Computed properties of SrY2F8 (C2/m)

The starting structure is a calculated one, made by putting other elements into a structure from the Materials Project or the Crystallography Open Database and relaxing it with the learned potential PET-OMat.

We optimised the atoms and lattice with plane-wave r2SCAN in our DFT code, keeping the symmetry. We then ran the hybrid HSE06 (our DFT code) on the result. For comparison we relaxed it with PBEsol (our DFT code).

Computing times, on virtual CPUs of a shared AMD EPYC server
Method | k-points | One run
r2SCAN (our DFT code) | 5×5×7 | 54 s on 1 CPU
PBEsol (our DFT code) | 5×5×7 | 32 s on 1 CPU
GLLB-SC (GPAW) | 5×5×7 | not given
HISS (our DFT code) | 3×3×4 | 54 s on 1 CPU
HSE06 (our DFT code) | 3×3×4 | 50 s on 1 CPU
HSE06+BSE (VASP) | 3×3×4 | not given
One run is the wall time to compute the 11-atom cell from scratch, at fixed geometry with those k-points, plus any analysis of its bands, orbitals and charges, which differs between methods. The time of a method with +BSE in its name includes its semilocal bands and screening, but not the run whose gap it borrows.

Method | Band gap (eV) | Formation energy (eV/atom) | Volume per atom (Å³) | Bulk modulus (GPa)
r2SCAN | 7.90 | −4.418 | 13.20 | n/a
HSE06 | 9.41 | n/a | n/a | n/a
PBEsol | 7.13 | −4.095 | 13.04 | 87

In r2SCAN the gap is indirect; the valence edge is mainly F p. GLLB-SC in the program GPAW disagrees on the band gap, giving 12.82 eV. Excitons were added by the Bethe-Salpeter equation (HSE06+BSE, in VASP), on PBEsol bands moved rigidly to the gap of HSE06. In tests, such excitons' binding energies lay up to 35% above those of published calculations. The ions are held still. In a polar crystal their screening weakens the real binding, at times severalfold if it is well under 1 eV. The equation's k-mesh and limited bands can put its refractive index 5% off, or 10% near the absorption edge. HSE06's gap is often 1 to 3 eV too narrow in a wide-gap crystal, and about 1 eV in a thin film, which puts the excitons too low by as much, and an index up to 15% too high. In HSE06+BSE, the lowest direct exciton's binding energy is 1.69 eV, the lowest bright exciton's energy is 7.80 eV and the mean refractive index at 589 nm is 1.63. The binding energy counts from the smallest direct gap, and that exciton is bright.

At 0 K, r2SCAN finds a vibration that is very soft or unstable.

The crystal is monoclinic (C2/m). Its primitive cell in JSON:
{"lattice_angstrom": [[-0.7037, -5.1192, -3.373], [-0.7037, 5.1192, -3.373], [4.2036, 0.0, 0.0027]], "species": ["F", "F", "F", "F", "F", "F", "F", "F", "Sr", "Y", "Y"], "fractional": [[0.7528, 0.2472, 0.0], [0.2472, 0.7528, 0.0], [0.3795, 0.3795, 0.2064], [0.6205, 0.6205, 0.7936], [0.0533, 0.3242, 0.5722], [0.9467, 0.6758, 0.4278], [0.6758, 0.9467, 0.4278], [0.3242, 0.0533, 0.5722], [0.0, 0.0, 0.0], [0.6781, 0.3219, 0.5], [0.3219, 0.6781, 0.5]]}